Orthorhombic W6MoRh from first principles

This crystal was modelled from V6MoRh (Cmmm) by replacing V by W.

Method
The geometry is from r2SCAN (500 eV cutoff) under symmetry constraints. Values from the hybrid HSE06 and PBEsol follow a separate relaxation.

Computing times, on virtual CPUs of a shared AMD EPYC server
Method | k-points | One run
r2SCAN | 7×7×8 | 75 s on 1 CPU
PBEsol | 7×7×8 | 44 s on 1 CPU
r2SCAN+SOC | 7×7×8 | 1.8 min on 2 CPUs
HSE06 | 6×6×7 | 44 s on 6 CPUs
HISS | 6×6×7 | 41 s on 6 CPUs
One run is the wall time to compute the 8-atom cell from scratch, at fixed geometry with those k-points, plus any analysis of its bands, orbitals and charges, which differs between methods.

HSE06 tends to make a metal's bands too wide and its moments too large, so a GGA is often nearer to measurement. The density of states is a broadened average over interpolated bands, and can be 20% or more from the value at the Fermi level itself.

Structure
The crystal is orthorhombic (Cmmm). Its primitive cell in JSON:
{"lattice_angstrom": [[3.145, -4.461, 0.0], [3.145, 4.461, 0.0], [0.0, 0.0, 4.4565]], "species": ["W", "W", "W", "W", "W", "W", "Mo", "Rh"], "fractional": [[0.0, 0.5, 0.0], [0.5, 0.0, 0.0], [0.243, 0.243, 0.5], [0.757, 0.757, 0.5], [0.7438, 0.2562, 0.5], [0.2562, 0.7438, 0.5], [0.0, 0.0, 0.0], [0.5, 0.5, 0.0]]}

Properties
Property | r2SCAN | HSE06 | PBEsol
Formation energy (eV/atom) | 0.107 | 0.113 | 0.090
Volume per atom (Å³) | 15.63 | 15.51 | 15.41
Bulk modulus (GPa) | n/a | 315 | 310
Density of states at E_F (states/eV per atom) | 0.87 | 0.61 | 0.90
Shear modulus (GPa) | n/a | 135 | 124
Debye temperature from elasticity (K) | n/a | 371 | 356

It has no band gap in r2SCAN, and the states at the Fermi level are mainly W d and Rh d. It has none in HSE06 or HISS either.

Stability
At 0 K, PBEsol finds it unstable, with imaginary vibration at the zone centre (down to 34i cm⁻¹). In r2SCAN it is unstable against its elements.